Relaxed structures: Zn4S3Te

In Zn4S3Te, one S atom in 12 (site 5 of 6) was replaced by Cl or As. All runs used one cell of 32 atoms, in which the atoms and the lattice relaxed.

Zn4S3Te (Cm), relaxed in r2SCAN:
{"group": "Cm", "cell": {"a": 25.872, "b": 3.944, "c": 6.817, "beta": 95.11}, "sites": [["S", "2a", 0.0932, 0, 0.032], ["S", "2a", 0.216, 0.5, 0.2289], ["S", "2a", 0.2216, 0, 0.7488], ["S", "2a", 0.3446, 0.5, 0.9448], ["S", "2a", 0.4692, 0, 0.8313], ["S", "2a", 0.4694, 0.5, 0.3163], ["Te", "2a", 0.0935, 0.5, 0.5332], ["Te", "2a", 0.3418, 0, 0.4474], ["Zn", "2a", 0.0014, 0, 0.9985], ["Zn", "2a", 0.1255, 0.5, 0.185], ["Zn", "2a", 0.1314, 0, 0.7379], ["Zn", "2a", 0.2405, 0, 0.4113], ["Zn", "2a", 0.2525, 0.5, 0.9187], ["Zn", "2a", 0.3779, 0, 0.8144], ["Zn", "2a", 0.3796, 0.5, 0.2678], ["Zn", "2a", 0.4924, 0, 0.5005]]}

Zn4S3Te (Cm), relaxed in r2SCAN+D4:
{"group": "Cm", "cell": {"a": 25.775, "b": 3.928, "c": 6.788, "beta": 95.11}, "sites": [["S", "2a", 0.0931, 0, 0.0321], ["S", "2a", 0.216, 0.5, 0.2287], ["S", "2a", 0.2217, 0, 0.7488], ["S", "2a", 0.3446, 0.5, 0.9446], ["S", "2a", 0.4692, 0, 0.8314], ["S", "2a", 0.4695, 0.5, 0.3164], ["Te", "2a", 0.0935, 0.5, 0.5333], ["Te", "2a", 0.3417, 0, 0.4473], ["Zn", "2a", 0.0014, 0, 0.9984], ["Zn", "2a", 0.1254, 0.5, 0.1849], ["Zn", "2a", 0.1315, 0, 0.7382], ["Zn", "2a", 0.2403, 0, 0.4112], ["Zn", "2a", 0.2526, 0.5, 0.9187], ["Zn", "2a", 0.3779, 0, 0.8145], ["Zn", "2a", 0.3797, 0.5, 0.2677], ["Zn", "2a", 0.4924, 0, 0.5007]]}

Zn4S3Te (started in Cm), relaxed in r2SCANh:
32
Lattice="0.6033 -3.943 -6.7895 0.6029 3.9428 -6.7894 12.9383 1.9709 -0.0062" pbc="T T T"
Zn 10.867 1.97 -11.765
S 13.163 1.971 -11.437
Zn 7.181 0 -10.789
Te 9.78 -0.001 -10.546
Zn 13.646 0 -10.187
Te 3.304 1.971 -9.96
Zn 4.161 -0.001 -8.572
S 6.488 0 -8.498
Zn 10.493 -0.001 -8.055
Zn 10.493 3.942 -8.055
S 12.845 0 -7.941
S 12.845 3.943 -7.941
Zn 7.187 -1.972 -7.345
Zn 7.187 1.971 -7.345
S 9.554 -1.972 -7.168
S 9.554 1.971 -7.168
Zn 0.64 0 -6.8
S 2.995 -0.001 -6.573
S 2.995 3.942 -6.573
Zn 3.738 -1.972 -5.534
Zn 3.738 1.971 -5.534
S 6.056 -1.971 -5.237
S 6.055 1.972 -5.237
Zn 10.264 1.97 -4.975
S 12.56 1.971 -4.648
Zn 6.578 0 -4
Te 9.177 -0.001 -3.756
Zn 13.043 0 -3.398
Te 2.701 1.971 -3.171
Zn 3.558 -0.001 -1.782
S 5.885 0 -1.709
Zn 0.037 0 -0.011

Cl substituting for S (site 5 of 6) in Zn4S3Te (Cm), 1 in 12, relaxed in r2SCAN:
32
Lattice="0.6156 -3.9947 -6.8133 0.6167 3.9866 -6.8085 13.0267 1.9972 -0.0221" pbc="T T T"
Zn 11.019 1.989 -11.79
S 13.301 1.993 -11.478
Zn 7.2 0.003 -10.844
Te 9.846 0.012 -10.608
Zn 13.757 -0.003 -10.236
Te 3.361 1.991 -9.994
Zn 4.181 -0.016 -8.613
S 6.532 -0.026 -8.547
Zn 10.668 -0.171 -8.158
Zn 10.676 4.16 -8.158
S 12.975 -0.011 -7.976
S 12.983 4 -7.976
Zn 7.217 -2 -7.37
Zn 6.9 1.991 -7.421
S 9.621 -1.999 -7.171
Cl 9.663 1.991 -7.2
Zn 0.656 -0.004 -6.821
Zn 0.689 3.988 -6.808
S 3.029 -0.004 -6.598
S 3.049 3.989 -6.589
Zn 3.778 -1.995 -5.565
Zn 3.752 1.987 -5.553
S 6.107 -1.994 -5.262
S 6.084 1.993 -5.231
Zn 10.396 1.99 -4.854
S 12.677 1.993 -4.667
Zn 6.585 -0.01 -4.031
Te 9.229 -0.025 -3.795
Zn 13.163 -0.004 -3.426
Te 2.716 1.996 -3.184
Zn 3.565 0.01 -1.804
S 5.915 0.023 -1.735

Cl substituting for S (site 5 of 6) in Zn4S3Te (Cm), 1 in 12, relaxed in PBEsol:
32
Lattice="0.6097 -3.9646 -6.7678 0.6104 3.9569 -6.7633 12.9311 1.9815 -0.0191" pbc="T T T"
Zn 10.94 1.973 -11.71
S 13.207 1.977 -11.399
Zn 7.14 0.004 -10.77
Te 9.767 0.014 -10.533
Zn 13.648 -0.005 -10.165
Te 3.332 1.976 -9.927
Zn 4.153 -0.015 -8.552
S 6.486 -0.027 -8.489
Zn 10.584 -0.165 -8.096
Zn 10.591 4.123 -8.096
S 12.881 -0.011 -7.92
S 12.887 3.969 -7.921
Zn 6.876 1.976 -7.368
Zn 7.162 -1.985 -7.319
Cl 9.575 1.976 -7.154
S 9.544 -1.984 -7.117
Zn 0.65 -0.004 -6.778
Zn 0.681 3.958 -6.766
S 3.003 -0.004 -6.553
S 3.023 3.958 -6.544
Zn 3.747 -1.98 -5.53
Zn 3.727 1.972 -5.519
S 6.061 -1.979 -5.225
S 6.043 1.978 -5.195
Zn 10.315 1.974 -4.828
S 12.587 1.977 -4.635
Zn 6.531 -0.01 -4.002
Te 9.155 -0.028 -3.766
Zn 13.059 -0.003 -3.4
Te 2.694 1.98 -3.164
Zn 3.543 0.009 -1.789
S 5.876 0.024 -1.722

Cl substituting for S (site 5 of 6) in Zn4S3Te (Cm), 1 in 12, relaxed in r2SCAN+D4:
32
Lattice="0.6134 -3.9782 -6.7796 0.6141 3.9737 -6.7769 12.9693 1.9891 -0.0231" pbc="T T T"
Zn 10.972 1.985 -11.732
S 13.245 1.988 -11.423
Zn 7.164 0.005 -10.794
Te 9.799 0.015 -10.559
Zn 13.696 -0.001 -10.187
Te 3.346 1.985 -9.944
Zn 4.168 -0.014 -8.569
S 6.509 -0.024 -8.504
Zn 10.618 -0.168 -8.117
Zn 10.624 4.144 -8.119
S 12.917 -0.01 -7.936
S 12.924 3.986 -7.938
Zn 6.902 1.985 -7.384
Zn 7.187 -1.99 -7.336
Cl 9.602 1.986 -7.173
S 9.576 -1.99 -7.135
Zn 0.654 -0.002 -6.79
Zn 0.685 3.975 -6.778
S 3.014 -0.003 -6.565
S 3.034 3.975 -6.558
Zn 3.759 -1.986 -5.539
Zn 3.737 1.981 -5.529
S 6.079 -1.986 -5.237
S 6.06 1.986 -5.21
Zn 10.347 1.984 -4.836
S 12.621 1.986 -4.646
Zn 6.55 -0.009 -4.014
Te 9.183 -0.023 -3.779
Zn 13.103 -0.002 -3.409
Te 2.706 1.988 -3.168
Zn 3.556 0.009 -1.793
S 5.895 0.022 -1.725

Cl substituting for S (site 5 of 6) in Zn4S3Te (Cm), 1 in 12, relaxed in HSE06:
32
Lattice="0.6153 -4.0137 -6.8568 0.615 4.0148 -6.8575 13.134 2.0066 -0.0121" pbc="T T T"
Zn 11.095 2.009 -11.865
S 13.394 2.011 -11.547
Zn 7.246 0.011 -10.913
Te 9.917 0.022 -10.668
Zn 13.863 0.005 -10.298
Te 3.378 2.007 -10.062
Zn 4.199 -0.013 -8.673
S 6.568 -0.025 -8.605
Zn 10.762 -0.174 -8.211
Zn 10.773 4.191 -8.213
S 13.081 -0.011 -8.019
S 13.092 4.027 -8.023
Zn 6.913 2.007 -7.471
Zn 7.263 -2.006 -7.412
S 9.699 -2.008 -7.213
Cl 9.781 2.007 -7.234
Zn 0.658 -0.001 -6.864
Zn 0.694 4.017 -6.853
S 3.046 -0.003 -6.639
S 3.068 4.017 -6.633
Zn 3.808 -2.002 -5.596
Zn 3.777 2.002 -5.588
S 6.152 -2.005 -5.287
S 6.121 2.006 -5.256
Zn 10.477 2.005 -4.872
S 12.775 2.005 -4.686
Zn 6.635 -0.009 -4.053
Te 9.303 -0.024 -3.807
Zn 13.276 -0.004 -3.441
Te 2.727 2.006 -3.208
Zn 3.586 0.013 -1.818
S 5.955 0.026 -1.747

As substituting for S (site 5 of 6) in Zn4S3Te (Cm), 1 in 12, spin-polarized, relaxed in r2SCAN:
32
Lattice="0.5998 -3.9409 -6.7428 0.6027 3.9594 -6.7533 13.0739 1.9798 0.0064" pbc="T T T"
Zn 10.958 1.999 -11.681
S 13.262 1.996 -11.35
Zn 7.224 0.006 -10.721
Te 9.867 -0.003 -10.468
Zn 13.775 0.032 -10.1
Te 3.336 1.983 -9.902
Zn 4.186 -0.004 -8.527
S 6.5 -0.008 -8.459
Zn 10.656 3.991 -7.955
Zn 10.64 -0.012 -7.939
S 12.992 -0.003 -7.865
S 13.01 3.978 -7.874
Zn 7.247 -1.964 -7.314
Zn 7.185 1.992 -7.316
As 9.582 1.998 -7.162
S 9.641 -1.963 -7.118
Zn 0.652 0.005 -6.76
Zn 0.674 3.961 -6.75
S 3.016 0.003 -6.532
S 3.026 3.966 -6.528
Zn 3.798 -1.961 -5.498
Zn 3.757 1.982 -5.503
S 6.124 -1.965 -5.198
S 6.066 1.984 -5.199
Zn 10.471 1.974 -4.948
S 12.731 1.978 -4.578
Zn 6.622 0.023 -3.971
Te 9.261 0.033 -3.716
Zn 13.212 -0.007 -3.351
Te 2.686 1.984 -3.164
Zn 3.568 0.022 -1.783
S 5.887 0.027 -1.713

As substituting for S (site 5 of 6) in Zn4S3Te (Cm), 1 in 12, spin-polarized, relaxed in PBEsol:
32
Lattice="0.5942 -3.9101 -6.6937 0.5977 3.932 -6.7062 12.9927 1.9662 0.009" pbc="T T T"
Zn 10.883 1.987 -11.594
S 13.175 1.985 -11.268
Zn 7.18 0.01 -10.644
Te 9.802 -0.006 -10.387
Zn 13.678 0.036 -10.027
Zn 13.724 3.925 -10.032
Te 3.312 1.97 -9.832
Zn 4.161 -0.004 -8.463
S 6.46 -0.005 -8.397
Zn 10.577 -0.01 -7.875
Zn 10.598 3.971 -7.894
S 12.911 -0.001 -7.805
S 12.933 3.952 -7.815
Zn 7.203 -1.947 -7.26
Zn 7.125 1.981 -7.264
S 9.575 -1.944 -7.066
As 9.512 1.992 -7.121
Zn 0.648 0.006 -6.714
Zn 0.671 3.934 -6.702
S 2.994 0.004 -6.483
S 3.005 3.94 -6.478
Zn 3.778 -1.944 -5.458
Zn 3.735 1.968 -5.465
S 6.089 -1.948 -5.158
S 6.028 1.971 -5.16
Zn 10.408 1.956 -4.921
S 12.655 1.963 -4.545
Zn 6.581 0.024 -3.941
Te 9.2 0.039 -3.68
Te 2.661 1.971 -3.143
Zn 3.545 0.025 -1.767
S 5.848 0.029 -1.699

As substituting for S (site 5 of 6) in Zn4S3Te (Cm), 1 in 12, spin-polarized, relaxed in r2SCAN+D4:
32
Lattice="0.5981 -3.927 -6.7176 0.6 3.9383 -6.724 13.0253 1.9693 0.0074" pbc="T T T"
Zn 10.916 1.982 -11.632
S 13.213 1.981 -11.304
Zn 7.198 -0.001 -10.678
Te 9.829 -0.013 -10.425
Zn 13.72 0.025 -10.06
Te 3.323 1.969 -9.861
Zn 4.174 -0.01 -8.489
S 6.479 -0.013 -8.424
Zn 10.601 -0.017 -7.909
Zn 10.618 3.968 -7.919
S 12.943 -0.008 -7.834
S 12.962 3.956 -7.84
Zn 7.225 -1.96 -7.284
Zn 7.157 1.979 -7.284
S 9.604 -1.959 -7.091
As 9.544 1.983 -7.135
Zn 0.649 0.001 -6.734
Zn 0.671 3.941 -6.721
S 3.003 -0.001 -6.505
S 3.013 3.946 -6.498
Zn 3.786 -1.956 -5.477
Zn 3.743 1.969 -5.481
S 6.103 -1.96 -5.178
S 6.043 1.972 -5.178
Zn 10.432 1.963 -4.93
S 12.686 1.966 -4.56
Zn 6.597 0.019 -3.955
Te 9.225 0.03 -3.699
Zn 13.16 -0.01 -3.338
Te 2.673 1.975 -3.15
Zn 3.557 0.021 -1.773
S 5.866 0.025 -1.705
